Relaxed structures: Ba2ScP2

In Ba2ScP2, one P atom in 12 was replaced by C, As or Se. All runs used one cell of 30 atoms, in which the atoms and the lattice relaxed.

Ba2ScP2 (C2/c), relaxed in r2SCAN:
{"group": "C2/c", "cell": {"a": 9.677, "b": 13.057, "c": 6.577, "beta": 132.75}, "sites": [["Ba", "8f", 0.1634, 0.3524, 0.6635], ["P", "8f", 0.207, 0.1054, 0.7064], ["Sc", "4e", 0, 0.0002, 0.75]]}

Ba2ScP2 (C2/c), relaxed in PBEsol:
{"group": "C2/c", "cell": {"a": 9.543, "b": 12.86, "c": 6.481, "beta": 132.71}, "sites": [["Ba", "8f", 0.1631, 0.3525, 0.6632], ["P", "8f", 0.2091, 0.106, 0.7086], ["Sc", "4e", 0, 0.0001, 0.75]]}

Ba2ScP2 (C2/c), relaxed in HSE06:
{"group": "C2/c", "cell": {"a": 9.68, "b": 12.975, "c": 6.555, "beta": 132.55}, "sites": [["Ba", "8f", 0.1612, 0.3522, 0.6613], ["P", "8f", 0.2075, 0.1047, 0.7068], ["Sc", "4e", 0, 0.0002, 0.75]]}

Ba2ScP2 (C2/c), relaxed in HSEsol:
{"group": "C2/c", "cell": {"a": 9.568, "b": 12.879, "c": 6.493, "beta": 132.65}, "sites": [["Ba", "8f", 0.1621, 0.3523, 0.6623], ["P", "8f", 0.2078, 0.1054, 0.7071], ["Sc", "4e", 0, 0.0002, 0.75]]}

C substituting for P in Ba2ScP2 (C2/c), 1 in 12, relaxed in r2SCAN:
30
Lattice="3.461 6.4046 3.286 3.624 -6.4918 3.2812 7.0606 -0.0938 -13.1075" pbc="T T T"
Sc 7.177 0.05 -11.389
Ba 9.432 -2.036 -9.853
C 8.35 1.07 -9.886
Sc 7.267 0.1 -8.299
P 8.635 -1.404 -6.575
P 5.704 1.379 -6.584
Ba 8.282 -4.633 -6.5
Ba 11.843 -2.369 -6.495
P 12.674 1.194 -6.532
P 9.12 5.03 -6.514
Ba 9.501 1.829 -6.409
Sc 7.107 -0.061 -4.935
Ba 6.036 -4.593 -3.261
Ba 9.507 -1.925 -3.253
P 5.626 -1.424 -3.3
Ba 4.723 1.856 -3.301
Ba 8.207 4.521 -3.305
P 8.522 1.318 -3.243
Sc 7.058 -0.077 -1.616
Ba 2.386 1.85 -0.088
P 5.118 -5.201 0.021
Ba 4.633 -2.026 -0.016
P 1.386 -1.451 0.004
P 8.556 -1.429 0.023
P 5.556 1.259 0.029
Ba 5.866 4.461 0.012
Sc 7.046 -0.083 1.663
P 5.57 -1.465 3.283
Ba 4.275 1.657 3.276
Sc 7.023 -0.111 4.938

C substituting for P in Ba2ScP2 (C2/c), 1 in 12, relaxed in PBEsol:
30
Lattice="3.4105 6.3031 3.2361 3.5856 -6.3964 3.231 6.9729 -0.1005 -12.9088" pbc="T T T"
Sc 7.088 0.045 -11.228
Ba 9.311 -2.016 -9.704
C 8.266 1.06 -9.74
Sc 7.18 0.095 -8.166
P 8.547 -1.396 -6.474
P 5.621 1.362 -6.483
Ba 8.183 -4.569 -6.405
Ba 11.698 -2.352 -6.397
P 12.49 1.161 -6.438
P 8.993 4.946 -6.414
Ba 9.382 1.8 -6.313
Sc 7.019 -0.069 -4.86
Ba 4.663 1.821 -3.251
Ba 8.094 4.447 -3.255
Ba 5.98 -4.53 -3.211
Ba 9.4 -1.896 -3.206
P 5.539 -1.416 -3.249
P 8.425 1.299 -3.189
Sc 6.969 -0.086 -1.588
Ba 2.36 1.815 -0.083
P 5.084 -5.124 0.02
Ba 4.563 -2.006 -0.014
P 1.374 -1.447 0.001
P 8.468 -1.421 0.025
P 5.468 1.236 0.03
Ba 5.788 4.385 0.012
Sc 6.957 -0.089 1.638
P 5.485 -1.463 3.227
Ba 4.204 1.617 3.232
Sc 6.933 -0.117 4.859

C substituting for P in Ba2ScP2 (C2/c), 1 in 12, relaxed in HSE06:
30
Lattice="3.4768 6.3597 3.276 3.6418 -6.4462 3.2698 7.0932 -0.0954 -13.064" pbc="T T T"
Sc 7.208 0.055 -11.35
C 8.384 1.064 -9.857
Ba 9.489 -2.029 -9.83
Sc 7.302 0.105 -8.275
P 8.676 -1.389 -6.553
P 5.731 1.364 -6.558
Ba 8.305 -4.6 -6.468
Ba 11.879 -2.358 -6.472
P 12.726 1.171 -6.517
P 9.155 5.002 -6.487
Ba 9.562 1.821 -6.374
Sc 7.14 -0.064 -4.915
P 5.652 -1.41 -3.288
Ba 4.732 1.844 -3.288
Ba 8.234 4.489 -3.293
Ba 6.088 -4.559 -3.248
Ba 9.57 -1.911 -3.236
P 8.566 1.301 -3.231
Sc 7.09 -0.079 -1.609
Ba 2.417 1.833 -0.092
P 5.152 -5.181 0.018
Ba 4.635 -2.016 -0.018
P 1.394 -1.435 0.004
P 8.605 -1.407 0.026
P 5.573 1.235 0.026
Ba 5.918 4.425 0.01
Sc 7.076 -0.083 1.656
P 5.586 -1.445 3.267
Ba 4.273 1.647 3.26
Sc 7.058 -0.116 4.919

As substituting for P in Ba2ScP2 (C2/c), 1 in 12, relaxed in r2SCAN:
30
Lattice="3.5708 6.5509 3.2926 3.5429 -6.5354 3.2918 7.1249 0.0142 -13.1809" pbc="T T T"
Sc 7.104 -0.005 -11.55
Ba 9.527 -1.924 -9.89
As 8.619 1.432 -9.877
Sc 7.093 -0.02 -8.222
Ba 8.269 -4.6 -6.588
Ba 11.816 -1.852 -6.606
P 8.578 -1.373 -6.584
P 5.633 1.373 -6.588
P 12.766 1.406 -6.603
Ba 9.518 1.954 -6.571
P 9.207 5.178 -6.602
Sc 7.115 0.009 -4.94
Ba 5.934 -4.605 -3.296
Ba 9.504 -1.93 -3.297
P 5.645 -1.37 -3.296
P 8.589 1.385 -3.296
Ba 4.727 1.939 -3.3
Ba 8.282 4.618 -3.286
Sc 7.12 0.009 -1.652
P 5.015 -5.149 -0.006
Ba 4.735 -1.913 -0.005
P 1.487 -1.359 -0.001
P 8.585 -1.369 -0.003
P 5.658 1.396 -0.01
Ba 2.412 1.942 -0.022
Ba 5.966 4.627 -0.004
Sc 7.122 0.015 1.64
P 5.651 -1.359 3.288
Ba 4.779 1.974 3.288
Sc 7.123 0.019 4.934

As substituting for P in Ba2ScP2 (C2/c), 1 in 12, relaxed in PBEsol:
30
Lattice="3.526 6.4563 3.2449 3.4916 -6.4372 3.244 7.029 0.0177 -12.9899" pbc="T T T"
Sc 7.008 -0.003 -11.381
Ba 9.403 -1.891 -9.746
As 8.517 1.425 -9.734
Sc 6.996 -0.017 -8.104
Ba 8.151 -4.529 -6.492
Ba 11.652 -1.812 -6.511
P 8.476 -1.357 -6.489
P 5.541 1.362 -6.494
P 12.58 1.401 -6.508
Ba 9.391 1.928 -6.474
P 9.069 5.098 -6.508
Sc 7.019 0.012 -4.869
Ba 4.66 1.911 -3.252
Ba 5.85 -4.537 -3.249
Ba 9.376 -1.898 -3.25
P 5.555 -1.356 -3.249
P 8.488 1.376 -3.248
Ba 8.173 4.556 -3.239
Sc 7.024 0.011 -1.629
P 4.958 -5.063 -0.006
Ba 4.671 -1.88 -0.005
P 8.484 -1.353 -0.002
P 1.486 -1.343 -0.001
P 5.568 1.387 -0.01
Ba 2.382 1.914 -0.024
Ba 5.892 4.563 -0.004
Sc 7.025 0.018 1.616
P 5.56 -1.343 3.242
Ba 4.717 1.95 3.239
Sc 7.027 0.022 4.863

As substituting for P in Ba2ScP2 (C2/c), 1 in 12, relaxed in HSE06:
30
Lattice="3.5863 6.5134 3.2816 3.5524 -6.4947 3.2808 7.1508 0.0174 -13.138" pbc="T T T"
Sc 7.128 -0.002 -11.512
Ba 9.58 -1.912 -9.859
As 8.654 1.421 -9.844
Sc 7.117 -0.021 -8.195
Ba 8.281 -4.566 -6.567
Ba 11.842 -1.834 -6.585
P 8.614 -1.352 -6.561
P 5.648 1.356 -6.568
P 12.807 1.395 -6.583
P 9.238 5.159 -6.583
Ba 9.568 1.949 -6.55
Sc 7.141 0.014 -4.924
Ba 5.966 -4.574 -3.286
Ba 9.554 -1.917 -3.288
P 5.662 -1.35 -3.287
P 8.624 1.37 -3.285
Ba 4.725 1.931 -3.289
Ba 8.297 4.591 -3.276
Sc 7.146 0.01 -1.648
P 5.033 -5.124 -0.006
Ba 4.738 -1.901 -0.006
P 1.497 -1.34 -0.001
P 8.619 -1.35 -0.003
P 5.675 1.382 -0.011
Ba 2.436 1.934 -0.022
Ba 6.005 4.599 -0.003
Sc 7.148 0.019 1.634
P 5.669 -1.34 3.277
Ba 4.784 1.97 3.277
Sc 7.148 0.023 4.917

Se substituting for P in Ba2ScP2 (C2/c), 1 in 12, relaxed in r2SCAN:
30
Lattice="3.5614 6.5441 3.2882 3.5423 -6.534 3.2888 7.113 0.0109 -13.1641" pbc="T T T"
Sc 7.085 -0.022 -11.537
Ba 9.49 -1.947 -9.871
Se 8.658 1.411 -9.865
Sc 7.079 -0.041 -8.209
Ba 8.226 -4.61 -6.572
Ba 11.815 -1.846 -6.594
P 8.585 -1.374 -6.592
P 5.634 1.377 -6.605
P 12.739 1.398 -6.569
P 9.192 5.167 -6.595
Ba 9.495 1.947 -6.53
Sc 7.106 0.002 -4.945
Ba 5.917 -4.601 -3.286
Ba 9.485 -1.924 -3.297
P 5.632 -1.37 -3.303
P 8.571 1.386 -3.297
Ba 4.727 1.936 -3.309
Ba 8.259 4.618 -3.287
Sc 7.104 0.006 -1.653
Ba 2.399 1.946 -0.06
P 5.003 -5.149 0
Ba 4.736 -1.911 -0.001
P 1.496 -1.352 0.015
P 8.567 -1.371 -0.004
P 5.642 1.392 -0.007
Ba 5.946 4.62 -0.002
Sc 7.102 0.003 1.643
P 5.618 -1.362 3.299
Ba 4.837 1.979 3.29
Sc 7.105 0.008 4.94

Se substituting for P in Ba2ScP2 (C2/c), 1 in 12, relaxed in PBEsol:
30
Lattice="3.5111 6.4468 3.2418 3.4927 -6.4369 3.2421 7.0135 0.0103 -12.978" pbc="T T T"
Sc 6.989 -0.018 -11.373
Ba 9.36 -1.916 -9.732
Se 8.556 1.393 -9.727
Sc 6.983 -0.035 -8.095
Ba 8.108 -4.54 -6.479
Ba 11.646 -1.822 -6.502
P 8.477 -1.361 -6.499
P 5.539 1.364 -6.51
P 12.544 1.382 -6.478
P 9.048 5.086 -6.501
Ba 9.361 1.918 -6.438
Sc 7.006 0.004 -4.874
Ba 9.352 -1.895 -3.25
P 5.538 -1.359 -3.257
Ba 4.658 1.904 -3.261
Ba 5.834 -4.534 -3.239
P 8.465 1.373 -3.25
Ba 8.143 4.551 -3.24
Sc 7.005 0.004 -1.63
Ba 2.366 1.917 -0.059
P 4.946 -5.066 -0.001
Ba 4.67 -1.882 -0.002
P 8.462 -1.361 -0.004
P 1.49 -1.337 0.015
P 5.549 1.378 -0.007
Ba 5.864 4.552 -0.002
Sc 7.002 0 1.619
Ba 4.771 1.948 3.242
P 5.523 -1.349 3.253
Sc 7.005 0.006 4.869

Se substituting for P in Ba2ScP2 (C2/c), 1 in 12, relaxed in HSE06:
30
Lattice="3.5761 6.5058 3.2769 3.5542 -6.4941 3.2772 7.1385 0.0121 -13.117" pbc="T T T"
Sc 7.112 -0.022 -11.491
Ba 9.539 -1.933 -9.833
Se 8.698 1.396 -9.828
Sc 7.103 -0.039 -8.182
Ba 8.239 -4.578 -6.551
Ba 11.842 -1.836 -6.567
P 8.617 -1.354 -6.568
P 5.646 1.361 -6.581
P 9.223 5.143 -6.571
P 12.785 1.384 -6.543
Ba 9.55 1.94 -6.509
Sc 7.129 0.005 -4.928
Ba 5.952 -4.57 -3.275
Ba 9.542 -1.914 -3.288
P 5.645 -1.352 -3.294
P 8.605 1.368 -3.286
Ba 4.726 1.927 -3.295
Ba 8.274 4.589 -3.282
Sc 7.13 0.002 -1.648
Ba 2.421 1.942 -0.057
P 5.023 -5.126 0
Ba 4.738 -1.902 0.003
P 8.602 -1.354 -0.004
P 1.507 -1.332 0.015
P 5.66 1.374 -0.009
Ba 5.984 4.59 -0.002
Sc 7.13 0.004 1.638
P 5.636 -1.339 3.29
Ba 4.841 1.972 3.278
Sc 7.133 0.011 4.923

Se substituting for P in Ba2ScP2 (C2/c), 1 in 12, relaxed in HSEsol:
30
Lattice="3.5236 6.4565 3.2472 3.5059 -6.4472 3.2479 7.0372 0.0103 -12.9986" pbc="T T T"
Sc 7.013 -0.023 -11.388
Ba 9.393 -1.917 -9.745
Se 8.572 1.39 -9.74
Sc 7.004 -0.039 -8.108
Ba 8.137 -4.547 -6.492
Ba 11.685 -1.829 -6.508
P 8.497 -1.357 -6.508
P 5.568 1.36 -6.52
P 12.603 1.38 -6.485
Ba 9.407 1.92 -6.451
P 9.091 5.093 -6.511
Sc 7.029 0.003 -4.883
Ba 9.399 -1.9 -3.256
P 5.564 -1.352 -3.263
P 8.487 1.365 -3.255
Ba 4.666 1.91 -3.264
Ba 5.866 -4.539 -3.246
Ba 8.166 4.553 -3.25
Sc 7.029 0.002 -1.632
Ba 2.375 1.925 -0.055
P 4.957 -5.081 -0.001
Ba 4.676 -1.889 0.002
P 8.483 -1.355 -0.004
P 1.485 -1.334 0.013
P 5.575 1.371 -0.008
Ba 5.888 4.555 -0.002
Sc 7.028 0.003 1.623
Ba 4.774 1.953 3.249
P 5.552 -1.34 3.259
Sc 7.031 0.009 4.878
